Relaxed structures: Ac2MnNiO6

In Ac2MnNiO6, one Mn atom in 4 was replaced by Zn, Ge or Pb. All runs used one cell of 40 atoms, in which the atoms and the lattice relaxed.

Ac2MnNiO6 (C2/m), spin-polarized, relaxed in r2SCAN:
{"group": "C2/m", "cell": {"a": 9.6, "b": 5.539, "c": 5.554, "beta": 125.34}, "sites": [["Ac", "4i", 0.25, 0.5, 0.2501], ["Mn", "2d", 0, 0.5, 0.5], ["Ni", "2a", 0, 0, 0], ["O", "4i", 0.2429, 0.5, 0.7661], ["O", "8j", 0.0118, 0.2569, 0.2691]]}

Ac2MnNiO6 (C2/m), spin-polarized, relaxed in PBEsol:
{"group": "C2/m", "cell": {"a": 9.514, "b": 5.489, "c": 5.505, "beta": 125.34}, "sites": [["Ac", "4i", 0.25, 0.5, 0.2501], ["Mn", "2d", 0, 0.5, 0.5], ["Ni", "2a", 0, 0, 0], ["O", "4i", 0.2444, 0.5, 0.7665], ["O", "8j", 0.0112, 0.2554, 0.2669]]}

Ac2MnNiO6 (C2/m), spin-polarized, relaxed in HSE06:
{"group": "C2/m", "cell": {"a": 9.585, "b": 5.526, "c": 5.557, "beta": 125.39}, "sites": [["Ac", "4i", 0.25, 0.5, 0.2506], ["Mn", "2d", 0, 0.5, 0.5], ["Ni", "2a", 0, 0, 0], ["O", "4i", 0.241, 0.5, 0.7736], ["O", "8j", 0.0168, 0.2585, 0.2763]]}

Zn substituting for Mn in Ac2MnNiO6 (C2/m), 1 in 4, spin-polarized, relaxed in r2SCAN:
{"group": "C2/m", "cell": {"a": 11.11, "b": 11.081, "c": 9.594, "beta": 125.35}, "sites": [["Ac", "4i", 0.1227, 0.5, 0.2505], ["Ac", "4i", 0.1269, 0, 0.2505], ["Ac", "8j", 0.1253, 0.2519, 0.7496], ["Mn", "2c", 0, 0, 0.5], ["Mn", "4g", 0, 0.25, 0], ["Ni", "4f", 0.25, 0.25, 0.5], ["Ni", "4i", 0.2486, 0, 0.9973], ["O", "4i", 0.1092, 0, 0.7416], ["O", "4i", 0.1169, 0.5, 0.7521], ["O", "8j", 0.1109, 0.25, 0.2449], ["O", "8j", 0.1258, 0.1288, 0.0096], ["O", "8j", 0.1273, 0.3713, 0.0125], ["O", "8j", 0.1281, 0.1223, 0.5121], ["O", "8j", 0.1359, 0.3693, 0.5099], ["Zn", "2d", 0, 0.5, 0.5]]}

Zn substituting for Mn in Ac2MnNiO6 (C2/m), 1 in 4, spin-polarized, relaxed in PBEsol:
{"group": "C2/m", "cell": {"a": 11.017, "b": 10.987, "c": 9.513, "beta": 125.37}, "sites": [["Ac", "4i", 0.1229, 0.5, 0.2508], ["Ac", "4i", 0.1272, 0, 0.2509], ["Ac", "8j", 0.125, 0.252, 0.7493], ["Mn", "2c", 0, 0, 0.5], ["Mn", "4g", 0, 0.25, 0], ["Ni", "4f", 0.25, 0.25, 0.5], ["Ni", "4i", 0.2481, 0, 0.9962], ["O", "4i", 0.1109, 0, 0.7437], ["O", "4i", 0.1195, 0.5, 0.7568], ["O", "8j", 0.1122, 0.2499, 0.2461], ["O", "8j", 0.1264, 0.1278, 0.0088], ["O", "8j", 0.1281, 0.3722, 0.0121], ["O", "8j", 0.1284, 0.1228, 0.5115], ["O", "8j", 0.1346, 0.3704, 0.5094], ["Zn", "2d", 0, 0.5, 0.5]]}

Zn substituting for Mn in Ac2MnNiO6 (C2/m), 1 in 4, spin-polarized, relaxed in HSE06:
{"group": "C2/m", "cell": {"a": 11.131, "b": 11.058, "c": 9.577, "beta": 125.44}, "sites": [["Ac", "4i", 0.1217, 0.5, 0.2502], ["Ac", "4i", 0.1263, 0, 0.25], ["Ac", "8j", 0.1263, 0.252, 0.7503], ["Mn", "2c", 0, 0, 0.5], ["Mn", "4g", 0, 0.2502, 0], ["Ni", "4f", 0.25, 0.25, 0.5], ["Ni", "4i", 0.2485, 0, 0.9971], ["O", "4i", 0.101, 0, 0.7391], ["O", "4i", 0.11, 0.5, 0.75], ["O", "8j", 0.1036, 0.2503, 0.2442], ["O", "8j", 0.1275, 0.13, 0.016], ["O", "8j", 0.1293, 0.3702, 0.0195], ["O", "8j", 0.1308, 0.1217, 0.5194], ["O", "8j", 0.1421, 0.3673, 0.5168], ["Zn", "2d", 0, 0.5, 0.5]]}

Ge substituting for Mn in Ac2MnNiO6 (C2/m), 1 in 4, spin-polarized, relaxed in r2SCAN:
{"group": "C2/m", "cell": {"a": 11.135, "b": 11.091, "c": 9.614, "beta": 125.36}, "sites": [["Ac", "4i", 0.1232, 0.5, 0.2494], ["Ac", "4i", 0.1254, 0, 0.2491], ["Ac", "8j", 0.1253, 0.2508, 0.7507], ["Ge", "2c", 0, 0, 0.5], ["Mn", "2d", 0, 0.5, 0.5], ["Mn", "4g", 0, 0.2501, 0], ["Ni", "4f", 0.25, 0.25, 0.5], ["Ni", "4i", 0.2497, 0, 0.9994], ["O", "4i", 0.135, 0.5, 0.7429], ["O", "4i", 0.1366, 0, 0.7407], ["O", "8j", 0.1118, 0.1206, 0.4834], ["O", "8j", 0.1138, 0.1284, 0.9853], ["O", "8j", 0.1141, 0.3714, 0.9856], ["O", "8j", 0.1142, 0.3786, 0.4862], ["O", "8j", 0.1355, 0.2503, 0.2425]]}

Ge substituting for Mn in Ac2MnNiO6 (C2/m), 1 in 4, spin-polarized, relaxed in PBEsol:
{"group": "C2/m", "cell": {"a": 11.06, "b": 10.996, "c": 9.536, "beta": 125.42}, "sites": [["Ac", "4i", 0.122, 0.5, 0.2493], ["Ac", "4i", 0.1259, 0, 0.2486], ["Ac", "8j", 0.1257, 0.2511, 0.7512], ["Ge", "2c", 0, 0, 0.5], ["Mn", "2d", 0, 0.5, 0.5], ["Mn", "4g", 0, 0.2502, 0], ["Ni", "4f", 0.25, 0.25, 0.5], ["Ni", "4i", 0.2497, 0, 0.9994], ["O", "4i", 0.1361, 0.5, 0.7445], ["O", "4i", 0.1406, 0, 0.7425], ["O", "8j", 0.1109, 0.1215, 0.4799], ["O", "8j", 0.114, 0.1276, 0.9842], ["O", "8j", 0.1143, 0.3721, 0.9846], ["O", "8j", 0.1148, 0.3778, 0.486], ["O", "8j", 0.1373, 0.2506, 0.244]]}

Ge substituting for Mn in Ac2MnNiO6 (C2/m), 1 in 4, spin-polarized, relaxed in HSE06:
{"group": "C2/m", "cell": {"a": 11.133, "b": 11.064, "c": 9.596, "beta": 125.42}, "sites": [["Ac", "4i", 0.1231, 0.5, 0.2496], ["Ac", "4i", 0.1253, 0, 0.2492], ["Ac", "8j", 0.1251, 0.2507, 0.7507], ["Ge", "2c", 0, 0, 0.5], ["Mn", "2d", 0, 0.5, 0.5], ["Mn", "4g", 0, 0.2501, 0], ["Ni", "4f", 0.25, 0.25, 0.5], ["Ni", "4i", 0.2496, 0, 0.9991], ["O", "4i", 0.1375, 0.5, 0.7413], ["O", "4i", 0.1396, 0, 0.74], ["O", "8j", 0.1095, 0.1204, 0.4797], ["O", "8j", 0.1111, 0.1292, 0.9818], ["O", "8j", 0.1111, 0.3706, 0.9818], ["O", "8j", 0.1114, 0.3794, 0.4825], ["O", "8j", 0.1382, 0.2502, 0.2407]]}

Pb substituting for Mn in Ac2MnNiO6 (C2/m), 1 in 4, spin-polarized, relaxed in r2SCAN:
{"group": "C2/m", "cell": {"a": 11.343, "b": 11.205, "c": 9.745, "beta": 125.55}, "sites": [["Ac", "4i", 0.1159, 0, 0.2438], ["Ac", "4i", 0.133, 0.5, 0.2485], ["Ac", "8j", 0.1283, 0.2457, 0.7551], ["Mn", "2c", 0, 0, 0.5], ["Mn", "4g", 0, 0.251, 0], ["Ni", "4f", 0.25, 0.25, 0.5], ["Ni", "4i", 0.2498, 0, 0.9973], ["O", "4i", 0.0949, 0.5, 0.7617], ["O", "4i", 0.103, 0, 0.7425], ["O", "8j", 0.0936, 0.2536, 0.239], ["O", "8j", 0.129, 0.1204, 0.5193], ["O", "8j", 0.1313, 0.1286, 0.0221], ["O", "8j", 0.135, 0.3703, 0.029], ["O", "8j", 0.1522, 0.3698, 0.5437], ["Pb", "2d", 0, 0.5, 0.5]]}

Pb substituting for Mn in Ac2MnNiO6 (C2/m), 1 in 4, spin-polarized, relaxed in PBEsol:
{"group": "C2/m", "cell": {"a": 11.273, "b": 11.102, "c": 9.662, "beta": 125.55}, "sites": [["Ac", "4i", 0.1144, 0, 0.2429], ["Ac", "4i", 0.135, 0.5, 0.2493], ["Ac", "8j", 0.1284, 0.2456, 0.7559], ["Mn", "2c", 0, 0, 0.5], ["Mn", "4g", 0, 0.2513, 0], ["Ni", "4f", 0.25, 0.25, 0.5], ["Ni", "4i", 0.2497, 0, 0.9973], ["O", "4i", 0.0936, 0.5, 0.7641], ["O", "4i", 0.1047, 0, 0.7439], ["O", "8j", 0.0941, 0.2546, 0.2408], ["O", "8j", 0.1291, 0.1215, 0.518], ["O", "8j", 0.1321, 0.1279, 0.0222], ["O", "8j", 0.1361, 0.3708, 0.0293], ["O", "8j", 0.156, 0.3689, 0.5484], ["Pb", "2d", 0, 0.5, 0.5]]}

Pb substituting for Mn in Ac2MnNiO6 (C2/m), 1 in 4, spin-polarized, relaxed in HSE06:
{"group": "C2/m", "cell": {"a": 11.33, "b": 11.183, "c": 9.737, "beta": 125.57}, "sites": [["Ac", "4i", 0.1161, 0, 0.2435], ["Ac", "4i", 0.1333, 0.5, 0.2485], ["Ac", "8j", 0.1288, 0.2456, 0.7551], ["Mn", "2c", 0, 0, 0.5], ["Mn", "4g", 0, 0.2509, 0], ["Ni", "4f", 0.25, 0.25, 0.5], ["Ni", "4i", 0.2495, 0.5, 0.0019], ["O", "4i", 0.0915, 0.5, 0.7595], ["O", "4i", 0.1, 0, 0.741], ["O", "8j", 0.09, 0.2534, 0.2369], ["O", "8j", 0.1294, 0.1196, 0.5223], ["O", "8j", 0.1315, 0.1293, 0.0248], ["O", "8j", 0.1354, 0.3695, 0.0319], ["O", "8j", 0.1526, 0.3704, 0.5466], ["Pb", "2d", 0, 0.5, 0.5]]}
